Computed properties of MnNiSTe (P3m1)

MnNiSTe was built from MnZnSeTe (P3m1; itself made from MnTe by substitution) by replacing Zn by Ni, then replacing Se by S.

How was it computed?
We optimised the atoms and lattice with plane-wave PBE in VASP, keeping the symmetry. For comparison we relaxed it with the machine-learned potential SevenNet-l3i5 and AM05 (Quantum ESPRESSO).

Computing times, on virtual CPUs of a shared server
Method | k-points | One run
PBE (VASP) | 11×11×7 | not given
AM05 (Quantum ESPRESSO) | 11×11×7 | 82 s on 8 CPUs
revTPSS (VASP) | 11×11×7 | not given
HSE03 (VASP) | 6×6×4 | not given
SevenNet-l3i5 | n/a | under 1 s on 1 CPU
One run is the wall time to compute the 4-atom cell from scratch, at fixed geometry with those k-points, plus any analysis of its bands, orbitals and charges, which differs between methods.

The density of states is a broadened average over interpolated bands, and can be 20% or more from the value at the Fermi level itself. The formation energy's elemental references include antiferromagnetic fcc Mn and the S8 molecule. Bulk MnNiSTe (MnNiSTe) was computed with parallel spins. At its relaxed geometry under PBE, one antiparallel start ends about 55 meV per magnetic atom higher, and no other order was tried.

What does the calculation predict?
Property | Method and value
Formation energy (eV/atom) | SevenNet-l3i5 gives −0.201
Spin moment per atom (μB) | AM05 gives 0.79
Volume per atom (Å³) | SevenNet-l3i5 gives 17.84, AM05 gives 16.28
Density of states within 0.4 eV of E_F (states/eV per atom) | AM05 gives 0.67

What is known of its stability?
At 0 K, SevenNet-l3i5 finds it unstable, with imaginary vibration at the zone centre (down to 26i cm⁻¹).

Where are the atoms?
Trigonal, P3m1 (No. 156), with a = 3.718 Å, c = 5.898 Å
Mn 1a (0, 0, 0.533)
Ni 1a (0, 0, 0.974)
S 1c (2/3, 1/3, 0.760)
Te 1b (1/3, 2/3, 0.232)